Computed properties of YSc3C2Se2 (P3m1)

This crystal was built from YSc3C2S2 (P3m1) by replacing S by Se.

We optimised the atoms and lattice with plane-wave PBEsol in our DFT code, keeping the symmetry. For comparison we relaxed it with the machine-learned potential SevenNet-0 and r2SCAN (our DFT code).

Computing times, on virtual CPUs of a shared Intel Xeon server
Method | k-points | One run
PBEsol (our DFT code) | 11×11×3 | 58 s on 1 CPU
r2SCAN (our DFT code) | 11×11×3 | 66 s on 1 CPU
SCAN+rVV10 (VASP) | 11×11×3 | not given
HSE06 (our DFT code) | 9×9×3 | 2.2 min on 4 CPUs
HISS (our DFT code) | 9×9×3 | 2.4 min on 4 CPUs
SevenNet-0 | n/a | under 1 s on 1 CPU
One run is the wall time to compute the 8-atom cell from scratch, at fixed geometry with those k-points, plus any analysis of its bands, orbitals and charges, which differs between methods.

The formation energy's elemental references include diamond-cubic C. The density of states is a broadened average over interpolated bands, and can be 20% or more from the value at the Fermi level itself.

Property | PBEsol | SevenNet-0 | r2SCAN
Formation energy (eV/atom) | −1.217 | −1.220 | −1.412
Volume per atom (Å³) | 16.79 | 17.27 | 17.35
Bulk modulus (GPa) | 118 | 111 | n/a
Density of states at E_F (states/eV per atom) | 0.10 | n/a | 0.04
Shear modulus (GPa) | 81 | 62 | n/a
Debye temperature from elasticity (K) | 518 | 456 | n/a
Highest phonon at Γ (cm⁻¹) | 554 | 467 | n/a

It has no band gap in PBEsol.

At 0 K, PBEsol finds no imaginary vibration in a supercell of 256 atoms.

data_YSc3C2Se2
_symmetry_space_group_name_H-M 'P3m1'
_symmetry_Int_Tables_number 156
_cell_length_a 3.531
_cell_length_b 3.531
_cell_length_c 12.441
_cell_angle_alpha 90
_cell_angle_beta 90
_cell_angle_gamma 120
loop_
_atom_site_label
_atom_site_fract_x
_atom_site_fract_y
_atom_site_fract_z
C1 0.6667 0.3333 0.4013
C2 0.6667 0.3333 0.8872
Se1 0 0 0.6439
Se2 0.3333 0.6667 0.1592
Sc1 0 0 0.3054
Sc2 0.3333 0.6667 0.4967
Sc3 0.3333 0.6667 0.791
Y1 0 0 0.9958